Relaxed structures: CoNiAl2

The outermost plane of Al on both faces of a (110) film of CoNiAl2 was replaced by Mn, Cu or In. The film has 20 atoms in its cell. They relaxed, at the in-plane lattice that an earlier step gave it.

A (110) film of CoNiAl2, about 10 Å thick, spin-polarized, relaxed in PBE:
20
Lattice="5.6877 0 0 0 4.0922 0 0 0 21.1865" pbc="T T F"
Al 1.451 2.046 6.421
Al 4.236 2.046 6.421
Ni 0 0 6.597
Co 2.844 0 6.607
Al 1.45 0 8.546
Al 4.237 0 8.546
Ni 0 2.046 8.564
Co 2.844 2.046 8.6
Ni 0 0 10.593
Co 2.844 0 10.593
Al 1.441 2.046 10.593
Al 4.247 2.046 10.593
Al 1.45 0 12.641
Al 4.237 0 12.641
Ni 0 2.046 12.623
Co 2.844 2.046 12.586
Ni 0 0 14.589
Co 2.844 0 14.58
Al 1.451 2.046 14.765
Al 4.236 2.046 14.765

A (110) film of CoNiAl2, about 10 Å thick, with Mn for the outermost Al, spin-polarized, relaxed in PBE:
20
Lattice="5.6877 0 0 0 4.0922 0 0 0 21.3442" pbc="T T F"
Mn 1.454 2.046 6.542
Mn 4.234 2.046 6.542
Ni 0 0 6.703
Co 2.844 0 6.674
Al 1.449 0 8.619
Al 4.239 0 8.619
Co 2.844 2.046 8.629
Ni 0 2.046 8.651
Ni 0 0 10.672
Co 2.844 0 10.672
Al 1.453 2.046 10.672
Al 4.235 2.046 10.672
Al 1.449 0 12.725
Al 4.239 0 12.725
Ni 0 2.046 12.693
Co 2.844 2.046 12.716
Ni 0 0 14.641
Co 2.844 0 14.671
Mn 1.454 2.046 14.802
Mn 4.234 2.046 14.802

A (110) film of CoNiAl2, about 10 Å thick, with Cu for the outermost Al, spin-polarized, relaxed in PBE:
20
Lattice="5.6877 0 0 0 4.0922 0 0 0 21.3442" pbc="T T F"
Cu 1.43 2.046 6.599
Cu 4.257 2.046 6.599
Ni 0 0 6.727
Co 2.844 0 6.708
Al 1.442 0 8.632
Al 4.245 0 8.632
Ni 0 2.046 8.658
Co 2.844 2.046 8.657
Ni 0 0 10.672
Co 2.844 0 10.672
Al 1.449 2.046 10.672
Al 4.239 2.046 10.672
Al 1.442 0 12.712
Al 4.245 0 12.712
Ni 0 2.046 12.686
Co 2.844 2.046 12.687
Ni 0 0 14.617
Co 2.844 0 14.636
Cu 1.43 2.046 14.745
Cu 4.257 2.046 14.745

A (110) film of CoNiAl2, about 10 Å thick, with In for the outermost Al, relaxed in PBE:
20
Lattice="5.6877 0 0 0 4.0922 0 0 0 21.3442" pbc="T T F"
In 1.432 2.046 6.036
In 4.256 2.046 6.036
Ni 0 0 6.712
Co 2.844 0 6.716
Al 1.453 0 8.644
Al 4.235 0 8.644
Ni 0 2.046 8.637
Co 2.844 2.046 8.675
Ni 0 0 10.672
Co 2.844 0 10.672
Al 1.444 2.046 10.672
Al 4.244 2.046 10.672
Al 1.453 0 12.7
Al 4.235 0 12.7
Ni 0 2.046 12.707
Co 2.844 2.046 12.669
Ni 0 0 14.632
Co 2.844 0 14.628
In 1.432 2.046 15.308
In 4.256 2.046 15.308
